Relaxed structures: NbWS4

In NbWS4, every W atom was replaced by Mn, Mo or Ta. Each began in the structure of NbWS4, and the atoms and the lattice relaxed within its symmetry.

NbWS4 (P2/m), relaxed in LDA (GPAW):
{"group": "P2/m", "cell": {"a": 5.541, "b": 3.197, "c": 6.236, "beta": 107.71}, "sites": [["Nb", "1e", 0.5, 0.5, 0], ["S", "2m", 0.2373, 0, 0.7348], ["S", "2n", 0.2509, 0.5, 0.2616], ["W", "1a", 0, 0, 0]]}

NbWS4 (P2/m), relaxed in r2SCAN+rVV10 (VASP):
{"group": "P2/m", "cell": {"a": 5.686, "b": 3.28, "c": 6.4, "beta": 107.78}, "sites": [["Nb", "1e", 0.5, 0.5, 0], ["S", "2m", 0.2402, 0, 0.7444], ["S", "2n", 0.2474, 0.5, 0.252], ["W", "1a", 0, 0, 0]]}

MnNbS4 (P2/m), spin-polarized, unstable to distortion according to a learned potential, relaxed in rev-vdW-DF2 (VASP):
{"group": "P2/m", "cell": {"a": 5.611, "b": 3.311, "c": 6.186, "beta": 105.53}, "sites": [["Mn", "1a", 0, 0, 0], ["Nb", "1e", 0.5, 0.5, 0], ["S", "2m", 0.2451, 0, 0.7465], ["S", "2n", 0.2185, 0.5, 0.2402]]}

MnNbS4 (P2/m), spin-polarized, unstable to distortion according to a learned potential, relaxed in LDA (GPAW) (doubtful: it relaxed to a cell whose proportions differ from the given one's by over 8%):
{"group": "P2/m", "cell": {"a": 5.424, "b": 3.206, "c": 6.068, "beta": 104.8}, "sites": [["Mn", "1a", 0, 0, 0], ["Nb", "1e", 0.5, 0.5, 0], ["S", "2m", 0.2429, 0, 0.7403], ["S", "2n", 0.2144, 0.5, 0.2453]]}

NbMoS4 (P2/m), unstable to distortion according to a learned potential, relaxed in r2SCAN+D3(BJ) (VASP):
{"group": "P2/m", "cell": {"a": 5.673, "b": 3.281, "c": 6.355, "beta": 107.9}, "sites": [["Mo", "1a", 0, 0, 0], ["Nb", "1e", 0.5, 0.5, 0], ["S", "2m", 0.2419, 0, 0.7428], ["S", "2n", 0.2487, 0.5, 0.2534]]}

NbMoS4 (P2/m), unstable to distortion according to a learned potential, relaxed in rev-vdW-DF2 (VASP):
{"group": "P2/m", "cell": {"a": 5.635, "b": 3.259, "c": 6.371, "beta": 107.68}, "sites": [["Mo", "1a", 0, 0, 0], ["Nb", "1e", 0.5, 0.5, 0], ["S", "2m", 0.2405, 0, 0.739], ["S", "2n", 0.2499, 0.5, 0.2572]]}

NbMoS4 (P2/m), unstable to distortion according to a learned potential, relaxed in LDA (GPAW):
{"group": "P2/m", "cell": {"a": 5.526, "b": 3.194, "c": 6.22, "beta": 107.66}, "sites": [["Mo", "1a", 0, 0, 0], ["Nb", "1e", 0.5, 0.5, 0], ["S", "2m", 0.2385, 0, 0.7338], ["S", "2n", 0.251, 0.5, 0.2623]]}

TaNbS4 (P2/m), relaxed in rev-vdW-DF2 (VASP):
{"group": "P2/m", "cell": {"a": 5.801, "b": 3.349, "c": 6.346, "beta": 107.22}, "sites": [["Nb", "1e", 0.5, 0.5, 0], ["S", "2m", 0.249, 0, 0.7445], ["S", "2n", 0.2476, 0.5, 0.255], ["Ta", "1a", 0, 0, 0]]}

TaNbS4 (P2/m), relaxed in LDA (GPAW):
{"group": "P2/m", "cell": {"a": 5.698, "b": 3.289, "c": 6.196, "beta": 107.03}, "sites": [["Nb", "1e", 0.5, 0.5, 0], ["S", "2m", 0.2492, 0, 0.7402], ["S", "2n", 0.2479, 0.5, 0.2594], ["Ta", "1a", 0, 0, 0]]}

TaNbS4 (P2/m), relaxed in r2SCAN+rVV10 (VASP):
{"group": "P2/m", "cell": {"a": 5.842, "b": 3.372, "c": 6.375, "beta": 107.33}, "sites": [["Nb", "1e", 0.5, 0.5, 0], ["S", "2m", 0.2498, 0, 0.7494], ["S", "2n", 0.2457, 0.5, 0.25], ["Ta", "1a", 0, 0, 0]]}

MnNbS4 (P2/m), held on the lattice of NbWS4, spin-polarized, relaxed in r2SCAN+D3(BJ) (VASP):
{"group": "P2/m", "cell": {"a": 5.678, "b": 3.276, "c": 6.364, "beta": 107.84}, "sites": [["Mn", "1a", 0, 0, 0], ["Nb", "1e", 0.5, 0.5, 0], ["S", "2m", 0.2341, 0, 0.7532], ["S", "2n", 0.2366, 0.5, 0.2375]]}

MnNbS4 (P2/m), held on the lattice of NbWS4, spin-polarized, relaxed in rev-vdW-DF2 (VASP):
{"group": "P2/m", "cell": {"a": 5.644, "b": 3.257, "c": 6.383, "beta": 107.68}, "sites": [["Mn", "1a", 0, 0, 0], ["Nb", "1e", 0.5, 0.5, 0], ["S", "2m", 0.2318, 0, 0.75], ["S", "2n", 0.231, 0.5, 0.2373]]}

MnNbS4 (P2/m), held on the lattice of NbWS4, spin-polarized, relaxed in LDA (GPAW):
{"group": "P2/m", "cell": {"a": 5.538, "b": 3.198, "c": 6.236, "beta": 107.69}, "sites": [["Mn", "1a", 0, 0, 0], ["Nb", "1e", 0.5, 0.5, 0], ["S", "2m", 0.2281, 0, 0.7457], ["S", "2n", 0.2294, 0.5, 0.2409]]}
